Relaxed structures: CaBi2ZrO6

Hydrostatic pressure was applied to CaBi2ZrO6. The atoms and the lattice relaxed at each pressure.

CaBi2ZrO6 (R3), relaxed in LDA (CP2K):
{"group": "R3", "cell": {"a": 5.854, "c": 14.666}, "sites": [["Bi", "3a", 0, 0, 0.2199], ["Bi", "3a", 0, 0, 0.7178], ["Ca", "3a", 0, 0, 0.9996], ["O", "9b", 0.011, 0.4081, 0.7772], ["O", "9b", 0.025, 0.7458, 0.6059], ["Zr", "3a", 0, 0, 0.5034]]}

CaBi2ZrO6 (R3), at 1.5 GPa, relaxed in r2SCAN (our DFT code):
{"group": "R3", "cell": {"a": 5.906, "c": 14.697}, "sites": [["Bi", "3a", 0, 0, 0.218], ["Bi", "3a", 0, 0, 0.7155], ["Ca", "3a", 0, 0, 0.9981], ["O", "9b", 0.0145, 0.4152, 0.778], ["O", "9b", 0.024, 0.7476, 0.6073], ["Zr", "3a", 0, 0, 0.5025]]}

CaBi2ZrO6 (R3), at 1.5 GPa, relaxed in PBEsol (our DFT code):
{"group": "R3", "cell": {"a": 5.863, "c": 14.649}, "sites": [["Bi", "3a", 0, 0, 0.22], ["Bi", "3a", 0, 0, 0.718], ["Ca", "3a", 0, 0, 0.9988], ["O", "9b", 0.0123, 0.4072, 0.7769], ["O", "9b", 0.0214, 0.7433, 0.6064], ["Zr", "3a", 0, 0, 0.5029]]}

CaBi2ZrO6 (R3), at 1.5 GPa, relaxed in r2SCAN+D3(BJ) (our DFT code):
{"group": "R3", "cell": {"a": 5.888, "c": 14.559}, "sites": [["Bi", "3a", 0, 0, 0.2193], ["Bi", "3a", 0, 0, 0.7174], ["Ca", "3a", 0, 0, 0.9976], ["O", "9b", 0.0146, 0.4131, 0.7773], ["O", "9b", 0.0229, 0.7466, 0.6072], ["Zr", "3a", 0, 0, 0.5022]]}

CaBi2ZrO6 (R3), at 1.5 GPa, relaxed in LDA (CP2K):
{"group": "R3", "cell": {"a": 5.84, "c": 14.526}, "sites": [["Bi", "3a", 0, 0, 0.2806], ["Bi", "3a", 0, 0, 0.779], ["Ca", "3a", 0, 0, 0.001], ["O", "9b", 0.0744, 0.3449, 0.5567], ["O", "9b", 0.0789, 0.6914, 0.0608], ["Zr", "3a", 0, 0, 0.497]]}

CaBi2ZrO6 (R3), at 3 GPa, relaxed in r2SCAN (our DFT code):
{"group": "R3", "cell": {"a": 5.887, "c": 14.543}, "sites": [["Bi", "3a", 0, 0, 0.2824], ["Bi", "3a", 0, 0, 0.7805], ["Ca", "3a", 0, 0, 0.0025], ["O", "9b", 0.0796, 0.3479, 0.5561], ["O", "9b", 0.0797, 0.6893, 0.0595], ["Zr", "3a", 0, 0, 0.4978]]}

CaBi2ZrO6 (R3), at 3 GPa, relaxed in PBEsol (our DFT code):
{"group": "R3", "cell": {"a": 5.848, "c": 14.503}, "sites": [["Bi", "3a", 0, 0, 0.2803], ["Bi", "3a", 0, 0, 0.7788], ["Ca", "3a", 0, 0, 0.0018], ["O", "9b", 0.0733, 0.3462, 0.557], ["O", "9b", 0.0764, 0.6877, 0.0602], ["Zr", "3a", 0, 0, 0.4974]]}

CaBi2ZrO6 (R3), at 3 GPa, relaxed in r2SCAN+D3(BJ) (our DFT code):
{"group": "R3", "cell": {"a": 5.872, "c": 14.409}, "sites": [["Bi", "3a", 0, 0, 0.2807], ["Bi", "3a", 0, 0, 0.7793], ["Ca", "3a", 0, 0, 0.0031], ["O", "9b", 0.0783, 0.3482, 0.5568], ["O", "9b", 0.0791, 0.6886, 0.0595], ["Zr", "3a", 0, 0, 0.4982]]}

CaBi2ZrO6 (R3), at 3 GPa, relaxed in LDA (CP2K):
{"group": "R3", "cell": {"a": 5.827, "c": 14.388}, "sites": [["Bi", "3a", 0, 0, 0.2221], ["Bi", "3a", 0, 0, 0.7208], ["Ca", "3a", 0, 0, 0.9985], ["O", "9b", 0.0121, 0.4075, 0.776], ["O", "9b", 0.0244, 0.7454, 0.606], ["Zr", "3a", 0, 0, 0.5026]]}

CaBi2ZrO6 (R3), at 4.5 GPa, relaxed in r2SCAN (our DFT code):
{"group": "R3", "cell": {"a": 5.872, "c": 14.401}, "sites": [["Bi", "3a", 0, 0, 0.2208], ["Bi", "3a", 0, 0, 0.7194], ["Ca", "3a", 0, 0, 0.9968], ["O", "9b", 0.0149, 0.4116, 0.7765], ["O", "9b", 0.0218, 0.7457, 0.6072], ["Zr", "3a", 0, 0, 0.5018]]}

CaBi2ZrO6 (R3), at 4.5 GPa, relaxed in PBEsol (our DFT code):
{"group": "R3", "cell": {"a": 5.835, "c": 14.362}, "sites": [["Bi", "3a", 0, 0, 0.2223], ["Bi", "3a", 0, 0, 0.7212], ["Ca", "3a", 0, 0, 0.9976], ["O", "9b", 0.0134, 0.4065, 0.7757], ["O", "9b", 0.0208, 0.743, 0.6065], ["Zr", "3a", 0, 0, 0.5022]]}

CaBi2ZrO6 (R3), at 4.5 GPa, relaxed in r2SCAN+D3(BJ) (our DFT code):
{"group": "R3", "cell": {"a": 5.859, "c": 14.267}, "sites": [["Bi", "3a", 0, 0, 0.279], ["Bi", "3a", 0, 0, 0.7781], ["Ca", "3a", 0, 0, 0.0039], ["O", "9b", 0.0775, 0.3486, 0.5574], ["O", "9b", 0.0788, 0.6879, 0.0595], ["Zr", "3a", 0, 0, 0.4986]]}

CaBi2ZrO6 (R3), at 4.5 GPa, relaxed in LDA (CP2K):
{"group": "R3", "cell": {"a": 5.816, "c": 14.253}, "sites": [["Bi", "3a", 0, 0, 0.2231], ["Bi", "3a", 0, 0, 0.7222], ["Ca", "3a", 0, 0, 0.9978], ["O", "9b", 0.0127, 0.4075, 0.7755], ["O", "9b", 0.0242, 0.7454, 0.606], ["Zr", "3a", 0, 0, 0.5021]]}

CaBi2ZrO6 (R3), at 6 GPa, relaxed in r2SCAN (our DFT code):
{"group": "R3", "cell": {"a": 5.859, "c": 14.263}, "sites": [["Bi", "3a", 0, 0, 0.279], ["Bi", "3a", 0, 0, 0.7781], ["Ca", "3a", 0, 0, 0.0039], ["O", "9b", 0.0775, 0.3487, 0.5574], ["O", "9b", 0.0788, 0.6879, 0.0595], ["Zr", "3a", 0, 0, 0.4986]]}

CaBi2ZrO6 (R3), at 6 GPa, relaxed in PBEsol (our DFT code):
{"group": "R3", "cell": {"a": 5.825, "c": 14.224}, "sites": [["Bi", "3a", 0, 0, 0.2773], ["Bi", "3a", 0, 0, 0.7767], ["Ca", "3a", 0, 0, 0.0031], ["O", "9b", 0.0733, 0.3474, 0.5581], ["O", "9b", 0.0764, 0.6874, 0.0601], ["Zr", "3a", 0, 0, 0.4983]]}

CaBi2ZrO6 (R3), at 6 GPa, relaxed in r2SCAN+D3(BJ) (our DFT code):
{"group": "R3", "cell": {"a": 5.847, "c": 14.129}, "sites": [["Bi", "3a", 0, 0, 0.2775], ["Bi", "3a", 0, 0, 0.7771], ["Ca", "3a", 0, 0, 0.0046], ["O", "9b", 0.0771, 0.3492, 0.5579], ["O", "9b", 0.0786, 0.6874, 0.0594], ["Zr", "3a", 0, 0, 0.499]]}

CaBi2ZrO6 (R3), at 6 GPa, relaxed in LDA (CP2K):
{"group": "R3", "cell": {"a": 5.807, "c": 14.118}, "sites": [["Bi", "3a", 0, 0, 0.2765], ["Bi", "3a", 0, 0, 0.776], ["Ca", "3a", 0, 0, 0.0029], ["O", "9b", 0.0746, 0.3467, 0.5583], ["O", "9b", 0.079, 0.6909, 0.0605], ["Zr", "3a", 0, 0, 0.4983]]}
